Relaxed structures from a DFT study of Bi on Al's site in AlN (P63mc)

They can include metastable forms and reference structures, such as a clean host or a free molecule. Learned potentials proposed many of the starting structures, and made any amorphous part.

A periodic cell (Al77BiN78, charge -2), relaxed in r2SCAN:
156
Lattice="10.8748 2.6908 4.9791 6.2141 5.3816 -9.9581 -1.5535 8.0724 9.9581" pbc="T T T"
Al 7.855 6.275 -7.299
N 6.233 7.186 -7.28
N 4.56 6.227 -5.472
N 10.902 6.267 -5.539
N 7.864 6.231 -5.424
Al 6.205 7.18 -5.168
Al 4.642 4.461 -4.953
Al 12.454 7.181 -4.983
Al 9.369 7.183 -4.93
N 4.665 4.464 -3.069
N 7.766 4.457 -3.051
N 6.206 7.177 -3.147
N 12.437 7.181 -3.074
N 15.539 7.186 -3.078
N 10.868 9.886 -3.061
N 13.988 9.864 -3.081
N 9.348 7.189 -3.044
N 7.784 9.877 -3.043
Al 7.75 6.289 -2.553
Al 3.104 3.58 -2.494
Al 6.206 3.572 -2.479
Al 4.672 6.28 -2.528
Al 10.889 6.274 -2.487
Al 13.991 6.276 -2.506
Al 6.212 8.953 -2.526
Al 9.328 8.98 -2.469
Al 12.428 8.98 -2.495
Al 15.507 8.957 -2.396
N 3.139 3.599 -0.61
N 6.216 3.575 -0.596
N 4.673 6.273 -0.608
N 7.758 6.287 -0.649
N 10.881 6.266 -0.592
N 13.979 6.263 -0.615
N 6.215 8.963 -0.604
N 9.331 8.965 -0.585
N 12.407 8.976 -0.597
N 7.805 11.606 -0.569
N 4.661 11.657 -0.588
N 10.878 11.662 -0.571
N 13.979 11.658 -0.576
Al 7.755 4.501 -0.05
Al 3.084 1.81 0.043
Al 1.551 4.433 0.034
Al 4.67 4.482 -0.005
Al 10.872 4.474 0.001
Al 3.123 7.162 -0.005
Al 6.215 7.172 -0.022
Al 9.307 7.168 -0.048
Al 12.44 7.178 -0.025
Al 7.775 9.837 0.001
Al 4.662 9.865 -0.011
Al 10.869 9.864 0.015
Al 13.945 9.863 0.044
Al 6.247 12.501 -0.006
Al 9.322 12.57 0.015
Al 12.427 12.562 0.017
N 7.731 4.524 1.813
N 9.28 7.189 1.828
N 4.663 4.487 1.902
N 10.866 4.471 1.898
N 3.125 7.187 1.897
N 6.204 7.185 1.887
N 12.448 7.176 1.853
N 4.668 9.885 1.896
N 7.76 9.868 1.903
N 10.872 9.852 1.916
N 13.958 9.869 1.933
N 6.223 12.592 1.91
N 9.331 12.555 1.92
N 12.423 12.556 1.913
N 15.512 12.556 1.937
N 3.161 1.787 1.972
N 1.57 4.522 1.96
Al 9.252 3.553 2.419
Al 10.852 6.31 2.399
Al 3.114 3.592 2.52
Al 6.239 3.597 2.514
Al 1.576 6.303 2.499
Al 4.663 6.277 2.491
Al 7.761 6.276 2.462
Al 12.424 8.942 2.523
Al 3.121 8.975 2.482
Al 6.209 8.972 2.487
Al 9.311 8.956 2.49
Al 10.879 11.648 2.503
Al 4.664 11.685 2.488
Al 7.771 11.663 2.493
Al 13.969 11.657 2.517
Al 9.366 14.351 2.522
Al 12.458 14.366 2.526
N 8.853 3.323 4.129
N 10.823 6.624 4.194
N 3.081 3.593 4.423
N 6.109 3.599 4.41
N 1.573 6.307 4.395
N 4.645 6.294 4.396
N 7.745 6.274 4.371
N 3.114 8.977 4.376
N 6.202 8.969 4.39
N 9.279 9.006 4.391
N 12.452 8.967 4.418
N 10.864 11.624 4.4
N 13.984 11.648 4.411
N 4.662 11.665 4.395
N 7.764 11.657 4.394
N 12.401 14.255 4.417
N -0.008 3.708 4.522
Al 7.728 4.448 4.951
Al 1.563 4.526 5.032
Al 4.62 4.504 5
Al 3.107 7.2 4.996
Al 6.208 7.17 4.977
Al 9.278 7.21 4.954
Al 10.875 9.832 4.977
Al 1.556 9.865 4.955
Al 4.654 9.87 4.981
Al 7.749 9.877 4.979
Al 6.223 12.532 5.024
Al 9.326 12.546 4.983
Al 12.415 12.508 4.996
Al 13.941 15.243 4.956
Bi 11.105 4.602 5.242
N -0.002 7.126 6.825
N 1.568 9.873 6.833
N 3.108 7.189 6.899
N 6.221 7.169 6.879
N 9.344 7.153 6.87
N 4.657 9.857 6.876
N 7.763 9.858 6.877
N 10.876 9.859 6.882
N 9.321 12.549 6.883
N 12.427 12.54 6.893
Al 0.024 8.928 7.389
Al 1.553 6.285 7.494
Al 4.662 6.289 7.49
Al 7.781 6.266 7.475
Al 3.093 8.982 7.503
Al 6.207 8.962 7.466
Al 9.322 8.955 7.45
Al 10.872 11.65 7.469
Al 7.77 11.651 7.474
Al 10.906 6.354 7.628
N 0.303 8.744 9.18
N 9.313 8.966 9.333
N 3.141 8.986 9.401
N 6.214 8.962 9.354
N 10.871 11.649 9.365
N 7.768 11.657 9.361
Al 10.869 9.845 9.932
Al 7.769 9.853 9.926
Al 9.292 7.203 10.01
Al 4.679 9.869 9.981
N 7.785 9.819 11.784
N 4.693 9.872 11.88
Al 9.318 8.974 12.447

A periodic cell (Al77BiN78, charge -3, atomic moments summing to 0.6 μB), relaxed in r2SCAN:
156
Lattice="10.8748 2.6908 4.9791 6.2141 5.3816 -9.9581 -1.5535 8.0724 9.9581" pbc="T T T"
Al 7.838 6.269 -7.336
N 6.214 7.179 -7.192
N 4.541 6.22 -5.453
N 10.915 6.27 -5.541
N 7.876 6.227 -5.434
Al 6.205 7.182 -5.181
Al 4.637 4.456 -4.951
Al 12.468 7.188 -4.988
Al 9.371 7.184 -4.945
N 6.203 7.183 -3.154
N 4.664 4.463 -3.065
N 7.763 4.457 -3.06
N 9.347 7.194 -3.056
N 12.437 7.182 -3.08
N 15.534 7.174 -3.064
N 10.864 9.89 -3.065
N 13.975 9.862 -3.07
N 7.782 9.89 -3.045
Al 7.748 6.292 -2.573
Al 3.099 3.577 -2.495
Al 6.205 3.569 -2.484
Al 4.667 6.282 -2.538
Al 10.887 6.279 -2.5
Al 13.989 6.271 -2.515
Al 6.211 8.96 -2.536
Al 9.322 8.987 -2.477
Al 12.419 8.982 -2.497
Al 15.496 8.949 -2.384
N 7.756 6.291 -0.669
N 3.13 3.594 -0.604
N 6.215 3.578 -0.6
N 4.677 6.273 -0.616
N 10.881 6.272 -0.609
N 13.978 6.261 -0.629
N 6.215 8.962 -0.612
N 9.326 8.968 -0.594
N 12.398 8.981 -0.602
N 7.792 11.61 -0.555
N 4.668 11.656 -0.6
N 10.873 11.664 -0.569
N 13.974 11.661 -0.575
Al 7.753 4.508 -0.063
Al 9.304 7.169 -0.063
Al 3.063 1.802 0.037
Al 1.53 4.418 0.025
Al 4.664 4.482 -0.006
Al 10.874 4.479 -0.019
Al 3.13 7.163 -0.007
Al 6.217 7.173 -0.028
Al 12.444 7.181 -0.042
Al 7.77 9.841 0.003
Al 4.67 9.874 -0.016
Al 10.862 9.864 0.015
Al 13.935 9.865 0.047
Al 6.224 12.56 0.003
Al 9.31 12.574 0.016
Al 12.424 12.565 0.019
N 7.733 4.531 1.797
N 9.277 7.183 1.804
N 12.466 7.179 1.823
N 4.671 4.484 1.902
N 10.869 4.476 1.866
N 3.13 7.187 1.894
N 6.205 7.185 1.88
N 10.873 9.85 1.916
N 4.672 9.882 1.892
N 7.774 9.852 1.906
N 13.948 9.871 1.936
N 6.241 12.557 1.933
N 9.336 12.553 1.924
N 12.424 12.564 1.916
N 15.509 12.559 1.929
N 3.169 1.789 1.971
N 1.574 4.52 1.954
Al 9.262 3.561 2.391
Al 10.865 6.315 2.383
Al 3.117 3.591 2.515
Al 6.253 3.601 2.519
Al 1.579 6.299 2.489
Al 4.667 6.275 2.486
Al 7.767 6.279 2.455
Al 9.323 8.934 2.504
Al 12.418 8.928 2.532
Al 3.126 8.973 2.475
Al 6.215 8.97 2.484
Al 7.782 11.646 2.498
Al 10.884 11.647 2.504
Al 4.669 11.681 2.492
Al 13.97 11.659 2.514
Al 9.371 14.354 2.518
Al 12.47 14.378 2.534
N 8.841 3.32 4.089
N 10.852 6.693 4.128
N 3.084 3.599 4.42
N 6.126 3.609 4.416
N 1.579 6.311 4.385
N 4.648 6.296 4.392
N 7.746 6.281 4.362
N 3.117 8.975 4.368
N 6.2 8.971 4.388
N 9.278 8.998 4.402
N 12.464 8.975 4.423
N 10.872 11.625 4.4
N 4.66 11.663 4.399
N 7.774 11.65 4.4
N 13.994 11.65 4.407
N 12.423 14.268 4.425
N -0.007 3.722 4.516
Al 1.558 9.867 4.939
Al 1.561 4.531 5.025
Al 4.626 4.505 4.996
Al 7.764 4.464 4.957
Al 3.108 7.201 4.996
Al 6.213 7.171 4.974
Al 9.317 7.169 4.956
Al 10.878 9.823 4.971
Al 4.652 9.868 4.982
Al 7.753 9.869 4.979
Al 6.228 12.532 5.012
Al 9.331 12.547 4.978
Al 12.426 12.514 4.989
Al 13.982 15.279 4.967
Bi 11.019 4.528 5.38
N -0.006 7.127 6.803
N 1.579 9.886 6.804
N 3.103 7.192 6.9
N 6.217 7.17 6.878
N 9.328 7.171 6.883
N 4.651 9.853 6.876
N 7.755 9.863 6.876
N 10.877 9.859 6.876
N 12.429 12.535 6.886
N 9.323 12.552 6.877
Al 0.031 8.94 7.368
Al 9.317 8.961 7.443
Al 1.539 6.303 7.508
Al 4.656 6.293 7.489
Al 7.781 6.268 7.475
Al 3.078 8.985 7.512
Al 6.203 8.963 7.464
Al 10.874 11.648 7.459
Al 7.768 11.655 7.463
Al 10.897 6.341 7.598
N 0.365 8.744 9.114
N 9.311 8.974 9.325
N 10.872 11.65 9.35
N 7.766 11.662 9.348
N 3.15 8.989 9.409
N 6.214 8.964 9.352
Al 10.87 9.845 9.918
Al 7.77 9.857 9.914
Al 9.294 7.209 9.999
Al 4.681 9.872 9.984
N 7.79 9.82 11.769
N 4.702 9.876 11.883
Al 9.322 8.98 12.439

A periodic cell (Al77BiN78, charge -1, atomic moments summing to 0.6 μB), relaxed in r2SCAN:
156
Lattice="10.8748 2.6908 4.9791 6.2141 5.3816 -9.9581 -1.5535 8.0724 9.9581" pbc="T T T"
Al 7.836 6.261 -7.301
N 6.22 7.181 -7.339
N 4.568 6.232 -5.456
N 10.891 6.275 -5.547
N 7.851 6.236 -5.431
Al 6.206 7.181 -5.136
Al 12.439 7.178 -4.976
Al 4.645 4.461 -4.937
Al 9.358 7.183 -4.925
N 4.664 4.468 -3.052
N 6.208 7.18 -3.132
N 12.434 7.181 -3.071
N 15.537 7.191 -3.071
N 10.873 9.88 -3.069
N 13.99 9.863 -3.074
N 7.767 4.462 -3.042
N 9.344 7.187 -3.04
N 7.785 9.876 -3.043
Al 3.102 3.583 -2.488
Al 6.209 3.575 -2.47
Al 4.67 6.286 -2.519
Al 7.751 6.289 -2.534
Al 10.886 6.277 -2.476
Al 13.987 6.278 -2.494
Al 6.212 8.958 -2.517
Al 9.33 8.979 -2.467
Al 12.425 8.979 -2.487
Al 15.49 8.948 -2.361
N 3.114 3.59 -0.593
N 6.212 3.58 -0.582
N 4.667 6.279 -0.601
N 7.757 6.286 -0.628
N 10.882 6.272 -0.579
N 13.982 6.268 -0.603
N 6.213 8.966 -0.598
N 9.331 8.965 -0.581
N 12.412 8.979 -0.591
N 7.805 11.612 -0.572
N 4.664 11.668 -0.579
N 10.881 11.66 -0.576
N 13.983 11.66 -0.574
Al 3.135 1.792 0.021
Al 1.558 4.498 0.017
Al 4.661 4.488 -0.004
Al 7.756 4.501 -0.03
Al 10.877 4.48 0.009
Al 3.124 7.181 -0.001
Al 6.213 7.175 -0.013
Al 9.308 7.171 -0.035
Al 12.442 7.183 -0.016
Al 7.774 9.838 0.003
Al 4.665 9.871 -0.004
Al 10.869 9.865 0.015
Al 6.257 12.5 0.001
Al 9.329 12.56 0.012
Al 12.428 12.56 0.013
Al 13.947 9.87 0.051
N 7.738 4.51 1.849
N 9.285 7.19 1.847
N 3.125 1.784 1.941
N 1.549 4.501 1.933
N 4.65 4.486 1.901
N 10.875 4.481 1.914
N 3.117 7.185 1.9
N 6.204 7.183 1.894
N 12.45 7.186 1.865
N 4.665 9.884 1.901
N 7.759 9.869 1.904
N 10.87 9.86 1.915
N 13.961 9.878 1.937
N 6.219 12.583 1.913
N 9.325 12.557 1.916
N 12.421 12.556 1.911
N 15.514 12.564 1.94
Al 9.272 3.567 2.434
Al 10.861 6.324 2.406
Al 3.1 3.587 2.509
Al 6.215 3.597 2.498
Al 1.567 6.294 2.496
Al 4.66 6.279 2.492
Al 7.761 6.281 2.474
Al 3.117 8.975 2.486
Al 6.209 8.972 2.491
Al 9.311 8.966 2.492
Al 12.424 8.96 2.516
Al 4.662 11.679 2.498
Al 7.769 11.66 2.499
Al 10.874 11.655 2.504
Al 13.971 11.665 2.519
Al 9.345 14.351 2.513
Al 12.441 14.353 2.509
N 9.016 3.421 4.223
N 10.838 6.604 4.222
N 3.087 3.589 4.413
N 6.147 3.593 4.398
N 1.572 6.296 4.392
N 4.653 6.287 4.395
N 7.755 6.28 4.383
N 3.115 8.974 4.381
N 6.206 8.972 4.393
N 9.286 9.016 4.393
N 12.448 8.995 4.412
N 10.865 11.648 4.401
N 4.66 11.668 4.403
N 7.763 11.663 4.399
N 13.983 11.665 4.412
N 12.407 14.297 4.406
N -0.007 3.695 4.518
Al 1.565 4.518 5.032
Al 4.632 4.496 4.991
Al 7.721 4.467 4.967
Al 3.11 7.192 4.99
Al 6.208 7.176 4.981
Al 9.281 7.232 4.966
Al 1.56 9.866 4.96
Al 4.657 9.87 4.984
Al 7.75 9.883 4.986
Al 10.872 9.858 4.982
Al 6.221 12.535 5.033
Al 12.417 12.532 4.994
Al 9.32 12.555 4.989
Al 13.947 15.232 4.972
Bi 11.026 4.564 5.191
N 0.001 7.136 6.838
N 1.574 9.876 6.842
N 3.109 7.185 6.893
N 6.222 7.172 6.883
N 9.337 7.162 6.878
N 4.662 9.861 6.88
N 7.764 9.865 6.884
N 10.875 9.865 6.886
N 9.321 12.555 6.89
N 12.427 12.55 6.892
Al 0.036 8.934 7.392
Al 1.557 6.282 7.49
Al 4.663 6.286 7.483
Al 7.777 6.272 7.48
Al 3.106 8.977 7.489
Al 6.212 8.966 7.472
Al 9.319 8.965 7.462
Al 7.771 11.656 7.485
Al 10.873 11.656 7.475
Al 10.886 6.35 7.629
N 0.28 8.776 9.207
N 3.152 8.974 9.388
N 6.22 8.965 9.365
N 9.313 8.972 9.35
N 7.769 11.663 9.377
N 10.874 11.652 9.373
Al 10.874 9.847 9.939
Al 7.77 9.861 9.943
Al 9.295 7.204 10.013
Al 4.683 9.868 9.977
N 7.773 9.838 11.818
N 4.677 9.871 11.876
Al 9.32 8.978 12.455

A periodic cell (Al77BiN78, charge +1, atomic moments summing to 0.7 μB), relaxed in r2SCAN:
156
Lattice="10.8748 2.6908 4.9791 6.2141 5.3816 -9.9581 -1.5535 8.0724 9.9581" pbc="T T T"
Al 7.816 6.254 -7.359
N 10.862 6.279 -5.555
N 4.636 6.271 -5.5
N 7.781 6.273 -5.493
Al 6.208 7.183 -4.962
Al 12.41 7.172 -4.972
Al 4.656 4.476 -4.944
Al 7.764 4.479 -4.937
Al 9.328 7.183 -4.939
N 4.662 4.485 -3.054
N 6.208 7.183 -3.065
N 12.424 7.179 -3.069
N 15.533 7.188 -3.075
N 7.772 9.866 -3.06
N 10.869 9.872 -3.074
N 13.985 9.865 -3.077
N 7.764 4.483 -3.047
N 9.324 7.181 -3.049
Al 3.108 3.592 -2.49
Al 6.211 3.583 -2.475
Al 4.659 6.285 -2.479
Al 7.759 6.286 -2.484
Al 10.872 6.281 -2.47
Al 13.975 6.279 -2.484
Al 6.213 8.973 -2.478
Al 9.322 8.975 -2.472
Al 12.415 8.974 -2.481
Al 15.479 8.943 -2.387
N 3.092 3.585 -0.582
N 6.206 3.585 -0.582
N 4.657 6.283 -0.579
N 7.759 6.285 -0.59
N 10.878 6.276 -0.564
N 13.986 6.283 -0.593
N 6.212 8.976 -0.578
N 9.328 8.967 -0.581
N 12.428 8.978 -0.587
N 7.8 11.629 -0.586
N 4.663 11.682 -0.58
N 10.883 11.656 -0.584
N 13.986 11.662 -0.578
Al 3.203 1.796 0.013
Al 4.66 4.492 0.004
Al 7.752 4.496 -0.014
Al 10.876 4.486 0.017
Al 1.595 4.571 0.011
Al 3.121 7.203 0.009
Al 6.21 7.181 0.006
Al 9.309 7.181 -0.013
Al 12.44 7.187 -0.009
Al 7.778 9.849 0.008
Al 4.663 9.873 0.009
Al 10.874 9.867 0.009
Al 13.966 9.877 0.034
Al 6.264 12.484 0.015
Al 9.338 12.552 0.006
Al 12.428 12.556 0.007
N 3.097 1.792 1.908
N 1.54 4.487 1.904
N 4.64 4.489 1.902
N 7.736 4.499 1.879
N 3.107 7.184 1.906
N 6.205 7.183 1.907
N 9.297 7.194 1.88
N 12.45 7.199 1.882
N 4.661 9.883 1.907
N 7.759 9.876 1.905
N 10.871 9.869 1.908
N 13.98 9.881 1.923
N 6.213 12.574 1.909
N 9.318 12.561 1.906
N 12.422 12.553 1.905
N 15.528 12.563 1.926
N 10.875 4.487 1.956
N -0.004 1.8 2.215
Al 9.263 3.562 2.402
Al 10.874 6.345 2.402
Al 3.097 3.591 2.506
Al 6.192 3.591 2.487
Al 1.558 6.293 2.496
Al 4.655 6.284 2.495
Al 7.758 6.286 2.478
Al 3.111 8.977 2.492
Al 6.211 8.976 2.495
Al 9.311 8.986 2.49
Al 12.43 8.989 2.498
Al 4.66 11.669 2.508
Al 7.771 11.662 2.505
Al 10.869 11.662 2.5
Al 13.976 11.67 2.51
Al 9.325 14.349 2.506
Al 12.419 14.339 2.495
N 9.077 3.456 4.287
N 10.87 6.556 4.287
N 3.086 3.586 4.402
N 6.156 3.584 4.388
N 1.558 6.28 4.39
N 4.655 6.283 4.394
N 7.768 6.278 4.389
N 3.112 8.974 4.387
N 6.211 8.974 4.395
N 9.297 9.018 4.392
N 12.443 9.022 4.397
N 4.658 11.67 4.405
N 7.756 11.676 4.402
N 10.86 11.664 4.399
N 13.983 11.681 4.406
N 12.393 14.317 4.397
N -0.007 3.618 4.457
Al 1.556 4.498 5.012
Al 4.628 4.493 4.987
Al 7.667 4.489 4.986
Bi 10.873 4.486 4.982
Al 3.106 7.184 4.982
Al 6.202 7.183 4.982
Al 9.267 7.257 4.985
Al 1.566 9.874 4.964
Al 4.66 9.87 4.984
Al 7.748 9.892 4.99
Al 10.867 9.882 4.987
Al 12.411 12.539 4.994
Al 9.313 12.561 4.995
Al 13.933 15.172 4.989
N 0.005 7.15 6.858
N 3.11 7.179 6.882
N 6.218 7.175 6.881
N 9.324 7.174 6.878
N 1.58 9.88 6.856
N 4.668 9.869 6.88
N 7.766 9.874 6.89
N 10.872 9.87 6.889
N 9.316 12.561 6.899
N 12.424 12.559 6.894
Al 0.056 8.94 7.382
Al 1.566 6.272 7.474
Al 4.663 6.281 7.477
Al 7.765 6.282 7.483
Al 3.124 8.971 7.468
Al 6.215 8.97 7.471
Al 9.317 8.978 7.472
Al 7.764 11.664 7.489
Al 10.87 11.663 7.481
Al 10.869 6.345 7.57
N 0.241 8.837 9.265
N 3.159 8.965 9.369
N 6.225 8.965 9.368
N 9.322 8.967 9.364
N 7.77 11.664 9.396
N 10.873 11.662 9.389
Al 7.771 9.855 9.948
Al 10.876 9.853 9.945
Al 9.307 7.188 9.993
Al 4.69 9.868 9.968
N 7.762 9.843 11.841
N 4.659 9.867 11.867
Al 9.32 8.973 12.448

A periodic cell (Al31BiN32, charge -2), relaxed in r2SCAN:
64
Lattice="7.7677 2.6908 -4.9791 -1.5535 8.0724 -4.9791 7.7677 2.6908 4.9791" pbc="T T T"
N 4.656 9.908 -8.059
N 7.774 9.886 -8.054
Al 6.205 8.995 -7.461
Al 3.093 8.983 -7.442
N 7.758 6.662 -5.77
N 4.647 6.284 -5.563
N 3.108 8.963 -5.556
N 6.186 9.008 -5.58
N 9.362 8.973 -5.565
N 10.883 11.594 -5.559
Al 4.749 4.47 -4.964
Al 3.1 7.179 -4.977
Al 6.189 7.197 -4.975
Al 9.328 7.183 -4.972
Al 4.634 9.838 -4.966
Al 7.782 9.814 -4.981
Al 10.875 9.851 -4.959
Al 12.404 12.525 -5
Bi 7.713 4.705 -4.654
N 1.587 4.506 -3.08
N 3.113 7.172 -3.078
N 12.383 7.209 -3.094
N 4.675 9.802 -3.114
N 7.761 9.788 -3.126
N 10.865 9.878 -3.063
N 13.921 9.903 -3.085
N 4.635 4.48 -3.038
N 10.905 4.475 -3.041
N 6.223 7.177 -3.043
N 9.306 7.174 -3.044
Al 3.092 3.579 -2.474
Al 1.566 6.276 -2.474
Al 4.661 6.27 -2.484
Al 10.883 6.273 -2.457
Al 3.135 8.964 -2.47
Al 6.214 8.975 -2.481
Al 9.317 8.982 -2.463
Al 12.411 8.974 -2.469
Al 6.159 3.599 -2.36
Al 9.37 3.595 -2.374
N 7.767 4.513 -2.252
Al 7.767 6.368 -2.286
N 1.819 0.646 -0.837
N 13.738 6.051 -0.823
N 3.083 3.57 -0.586
N 4.657 6.269 -0.587
N 10.88 6.274 -0.572
N 9.364 8.918 -0.577
N 6.211 8.964 -0.58
N 6.108 3.541 -0.466
N 9.424 3.527 -0.474
N 7.766 6.395 -0.422
Al 7.768 4.478 -0.188
Al 3.023 1.759 0.005
Al 4.604 4.48 0.021
Al 10.932 4.486 0.012
Al 6.171 7.201 0.035
Al 9.377 7.178 0.044
Al 7.805 9.821 -0.025
N 7.765 4.487 1.828
N 10.908 4.51 1.877
Al 9.339 3.549 2.369
Al 6.197 3.558 2.371
Al 7.758 6.307 2.37

A periodic cell (Al31BiN32, charge +2), relaxed in HSE06:
64
Lattice="7.7677 2.6908 -4.9791 -1.5535 8.0724 -4.9791 7.7677 2.6908 4.9791" pbc="T T T"
N 4.661 9.883 -8.057
N 7.769 9.875 -8.054
Al 6.211 8.98 -7.466
N 4.673 6.27 -5.562
N 7.763 6.44 -5.627
N 3.136 8.96 -5.574
N 6.214 8.992 -5.574
N 9.324 8.988 -5.573
N 10.859 11.647 -5.574
Bi 7.772 4.482 -4.984
Al 3.113 7.172 -4.978
Al 6.154 7.243 -4.958
Al 9.373 7.241 -4.962
Al 4.668 9.861 -4.97
Al 7.77 9.856 -4.97
Al 10.87 9.869 -4.975
Al 12.396 12.478 -4.962
N 1.566 4.496 -3.082
N 4.664 4.483 -3.071
N 10.867 4.478 -3.075
N 3.11 7.173 -3.086
N 6.217 7.173 -3.071
N 9.306 7.166 -3.078
N 12.4 7.183 -3.082
N 4.656 9.849 -3.082
N 7.77 9.844 -3.081
N 10.873 9.867 -3.077
N 13.961 9.886 -3.083
N 7.766 4.485 -2.901
Al 3.1 3.585 -2.484
Al 1.569 6.283 -2.489
Al 4.654 6.282 -2.482
Al 10.863 6.275 -2.487
Al 3.11 8.953 -2.489
Al 6.212 8.975 -2.484
Al 9.331 8.968 -2.489
Al 12.422 8.973 -2.489
Al 10.88 11.651 -2.49
Al 6.151 3.557 -2.407
Al 9.381 3.553 -2.405
Al 7.762 6.348 -2.407
N 1.702 0.811 -0.649
N 3.097 3.581 -0.582
N 13.839 6.2 -0.649
N 4.651 6.283 -0.59
N 10.855 6.266 -0.594
N 9.344 8.947 -0.594
N 6.214 8.981 -0.582
N 6.204 3.593 -0.536
N 9.317 3.59 -0.534
N 7.758 6.283 -0.535
Al 3.2 1.807 0.02
Al 4.643 4.505 0.009
Al 7.761 4.487 0.032
Al 10.884 4.487 0.009
Al 6.186 7.179 0.008
Al 9.329 7.171 0.009
Al 12.34 7.192 0.022
Al 7.802 9.778 0.02
N 10.894 4.493 1.898
N 7.764 4.486 1.965
Al 6.169 3.568 2.396
Al 9.362 3.564 2.394
Al 7.762 6.326 2.396

A periodic cell (Al31BiN32, charge +1, net moment 1 μB), relaxed in HSE06:
64
Lattice="7.7677 2.6908 -4.9791 -1.5535 8.0724 -4.9791 7.7677 2.6908 4.9791" pbc="T T T"
N 4.653 9.886 -8.064
N 7.767 9.874 -8.058
Al 6.204 8.984 -7.474
N 7.753 6.517 -5.668
N 4.668 6.267 -5.565
N 3.147 8.957 -5.578
N 6.203 9.007 -5.581
N 9.329 8.994 -5.578
N 10.851 11.63 -5.578
Bi 7.768 4.476 -4.971
Al 3.108 7.168 -4.986
Al 6.164 7.246 -4.975
Al 9.346 7.237 -4.978
Al 7.768 9.849 -4.975
Al 4.662 9.861 -4.969
Al 10.866 9.864 -4.976
Al 12.381 12.494 -4.978
N 1.566 4.496 -3.089
N 4.657 4.479 -3.077
N 10.862 4.472 -3.079
N 3.105 7.17 -3.094
N 6.212 7.171 -3.077
N 9.295 7.162 -3.085
N 12.384 7.187 -3.092
N 4.651 9.84 -3.089
N 7.763 9.833 -3.093
N 10.864 9.866 -3.078
N 13.943 9.889 -3.092
N 7.758 4.483 -2.776
Al 3.096 3.583 -2.488
Al 1.562 6.281 -2.492
Al 4.651 6.277 -2.495
Al 10.851 6.27 -2.494
Al 3.103 8.951 -2.492
Al 6.207 8.971 -2.489
Al 9.322 8.96 -2.492
Al 12.414 8.971 -2.489
Al 10.877 11.654 -2.492
Al 6.155 3.563 -2.397
Al 9.362 3.558 -2.395
Al 7.753 6.332 -2.397
N 1.772 0.764 -0.694
N 13.76 6.161 -0.689
N 3.085 3.576 -0.587
N 4.645 6.28 -0.6
N 10.83 6.259 -0.602
N 9.345 8.931 -0.599
N 6.207 8.983 -0.587
N 6.18 3.588 -0.519
N 9.323 3.58 -0.518
N 7.744 6.298 -0.519
Al 3.187 1.787 0.003
Al 4.625 4.502 0.006
Al 7.753 4.486 0.012
Al 10.883 4.483 0.004
Al 6.176 7.187 0.006
Al 9.32 7.166 0.01
Al 12.336 7.173 0.004
Al 7.807 9.79 0.003
N 10.896 4.495 1.886
N 7.756 4.484 1.952
Al 6.155 3.564 2.402
Al 9.361 3.558 2.397
Al 7.753 6.331 2.402

A periodic cell (Al31BiN32), relaxed in HSE06:
64
Lattice="7.7677 2.6908 -4.9791 -1.5535 8.0724 -4.9791 7.7677 2.6908 4.9791" pbc="T T T"
N 4.662 9.896 -8.076
N 7.779 9.881 -8.07
Al 6.213 8.994 -7.484
N 7.76 6.549 -5.721
N 4.677 6.269 -5.572
N 3.163 8.953 -5.585
N 6.208 9.021 -5.591
N 9.348 8.995 -5.585
N 10.866 11.624 -5.585
Al 3.121 7.168 -4.995
Al 6.194 7.244 -5.001
Al 9.331 7.228 -5.002
Al 7.783 9.84 -4.976
Al 4.667 9.856 -4.967
Al 10.878 9.864 -4.985
Al 12.388 12.522 -5.002
Bi 7.774 4.48 -4.921
N 1.585 4.502 -3.097
N 4.673 4.477 -3.09
N 10.868 4.467 -3.091
N 3.116 7.17 -3.101
N 6.227 7.168 -3.09
N 9.296 7.16 -3.097
N 12.378 7.197 -3.1
N 4.662 9.83 -3.097
N 7.771 9.821 -3.102
N 10.87 9.869 -3.086
N 13.938 9.899 -3.1
N 7.768 4.485 -2.55
Al 3.109 3.586 -2.497
Al 1.569 6.282 -2.498
Al 4.667 6.275 -2.511
Al 10.853 6.267 -2.505
Al 3.112 8.954 -2.498
Al 6.216 8.968 -2.497
Al 9.328 8.958 -2.498
Al 12.42 8.974 -2.494
Al 10.888 11.66 -2.498
Al 6.172 3.57 -2.372
Al 9.364 3.563 -2.37
Al 7.762 6.324 -2.372
N 1.805 0.752 -0.748
N 13.742 6.15 -0.742
N 3.086 3.575 -0.596
N 4.656 6.281 -0.613
N 10.827 6.258 -0.612
N 9.363 8.93 -0.606
N 6.215 8.993 -0.596
N 6.147 3.57 -0.492
N 9.371 3.559 -0.491
N 7.749 6.346 -0.492
Al 7.761 4.489 -0.088
Al 3.18 1.771 -0.023
Al 4.617 4.502 0.006
Al 10.905 4.484 0.003
Al 6.178 7.204 0.006
Al 9.333 7.175 0.012
Al 12.359 7.159 -0.022
Al 7.824 9.815 -0.023
N 7.764 4.487 1.9
N 10.916 4.504 1.877
Al 6.167 3.569 2.382
Al 9.365 3.562 2.377
Al 7.76 6.329 2.382
